BaFe2Al2 (C2/c)

The starting structure is that of BaIr2Si2 (P21/c), with Ir replaced by Fe, and Si replaced by Al.

VASP relaxed the atoms and the lattice in PBE, with PBE PAW potentials (Al, Fe_pv, Ba_sv_GW), a 520 eV cutoff, Gaussian smearing of 0.1 eV and 3×4×4 k-points along the computed cell's own vectors. The spins are collinear and spin–orbit coupling is left out, so no moment has an orbital part. An atom's moment is the part within a sphere round it, so the atoms' moments needn't add up to the cell's. In a test, such moments on V to Ni lay typically 0.2 to 0.4 μB from measured ordered moments. In a test, a search of spin orders like the one below ended with antiparallel spins for three in four known antiferromagnets, and with parallel ones for seven in eight ferromagnets.

Computing times, on virtual CPUs of a shared server
Method | k-points | Work | Runs | Total CPU time
PBE (VASP) | 3×4×4 | 1 cell of 20 atoms, relaxed | 8 | 8.3 h
A total includes any relaxation, mostly from another method's geometry, and further runs for band edges, spin states, other properties or references, whose cells and meshes can differ.

The PBE formation energy is against the pure elements, each relaxed by the same method, and has no fitted corrections. In a test on known compounds, such values lay typically 0.05 eV per atom from measured enthalpies, and over 0.18 in one case of ten.

The crystal is monoclinic (C2/c). Its 20-atom cell in POSCAR format:
BaFe2Al2
1.0
8.5877 0 0.0659
0 6.5476 0
-0.2024 0 7.5505
Al Fe Ba
8 8 4
Direct
0.956 0.5774 0.6606
0.544 0.9226 0.8394
0.456 0.4226 0.6606
0.456 0.0774 0.1606
0.044 0.0774 0.8394
0.044 0.4226 0.3394
0.956 0.9226 0.1606
0.544 0.5774 0.3394
0.6753 0.673 0.6335
0.3247 0.327 0.3665
0.6753 0.827 0.1335
0.8247 0.827 0.8665
0.1753 0.327 0.6335
0.1753 0.173 0.1335
0.8247 0.673 0.3665
0.3247 0.173 0.8665
0.25 0.6318 0
0.75 0.1318 0.5
0.25 0.8682 0.5
0.75 0.3682 0

Spin moments in μB, in the same order of atoms:
PBE: −0.01 −0.01 0.01 0.01 0.01 0.01 −0.01 −0.01 1.96 −1.96 1.96 1.96 −1.96 −1.96 1.96 −1.96 0.02 −0.02 0.02 −0.02

Property | Method and value
Net spin moment of the 20-atom cell | PBE gives 0.00 μB
Formation energy | PBE gives 0.038 eV/atom
Volume | PBE gives 21.23 Å³ per atom

In PBE the state given has antiparallel spins that cancel, and no gap or one of under 0.1 eV. Its spins started with sizes of 3 μB on Fe. The crystal was first relaxed from a start with parallel spins, and two other patterns of signs were then tried at that geometry. The lower lay 17 meV per atom of Fe below the first state, so it was relaxed in its turn and is the one given. The first had parallel spins, with a net moment of 10.91 μB for this cell. An order that wasn't tried may lie lower. The relaxation kept the symmetry of the atoms and their starting spins. Any distortions of under 0.02 Å were then averaged out. The crystal started in the space group P21/c and ended in C2/c. That change may belong to this one state at 0 K, and need not be seen in a sample.

As the formation energy is positive, the crystal is unstable against its elements in this method.